In6PSb5 (Pmmm)

In6PSb5 was modelled from In6AsSb5 (Pmmm; itself made from InSb by substitution) by replacing As by P.

Structure relaxed by r2SCAN in the program VASP. Relaxed separately: PBEsol (VASP).

Computing times, on virtual CPUs of a shared Intel Xeon server
Method | k-points | One run
r2SCAN (VASP) | 9×4×4 | 2.9 min on 8 CPUs
PBEsol (VASP) | 9×4×4 | 2.3 min on 4 CPUs
v2-sregTM (VASP) | 9×4×4 | 4.4 min on 4 CPUs
HSE06 (VASP) | 10×4×4 | 73 min on 16 CPUs
One run is the wall time to compute the 12-atom cell from scratch, at fixed geometry with those k-points, plus any analysis of its bands, orbitals and charges, which differs between methods. HSE06 (VASP) takes its exact exchange from every second k-point along each axis.

A machine-learned potential finds that this structure, once disturbed, distorts and gains at least 74 meV per atom. The formation energy's elemental references include orthorhombic P. Optical values are for the mean permittivity over polarisations, from direct transitions, broadened by 0.1 eV or more, and lack excitons, local fields and phonons. They have a k-mesh of their own (12×6×6), which can leave them a few per cent off. Free electrons have Gaussian fillings of 0.2 eV here, and an assumed damping of 0.1 eV. In tests on known metals, the reflectance of orange or red light was typically 5 points off, but up to 30 in coloured ones such as copper and gold. In tests on known crystals, the index and extinction at 193 nm were typically 0.1 off, and at times 0.6. The density of states is a broadened average over interpolated bands, and can be 20% or more from the value at the Fermi level itself.

Property | Method and value
Formation energy (eV/atom) | r2SCAN gives 0.167, PBEsol gives 0.103
Volume per atom (Å³) | r2SCAN gives 25.93, PBEsol gives 24.95
Reflectance at 589 nm (%) | r2SCAN gives 69.7, PBEsol gives 74.2
Refractive index at 589 nm | r2SCAN gives 3.05, PBEsol gives 3.03
Extinction coefficient at 193 nm | r2SCAN gives 2.09, PBEsol gives 2.08
Density of states within 0.4 eV of E_F (states/eV per atom) | r2SCAN gives 0.51, PBEsol gives 0.52

It has no band gap in r2SCAN. It has none in HSE06 either. The machine-learned potential PET-OMat-S has no result, as it relaxes the crystal to another structure.

In r2SCAN it is unstable against its elements.

Orthorhombic, Pmmm (No. 47), with a = 3.594 Å, b = 7.847 Å, c = 11.032 Å
P 1h (1/2, 1/2, 1/2)
In 2m (0, 0.223, 0), 4u (0, 0.289, 0.3507)
Sb 2t (1/2, 1/2, 0.1469), 2s (1/2, 0, 0.1984), 1d (1/2, 0, 1/2)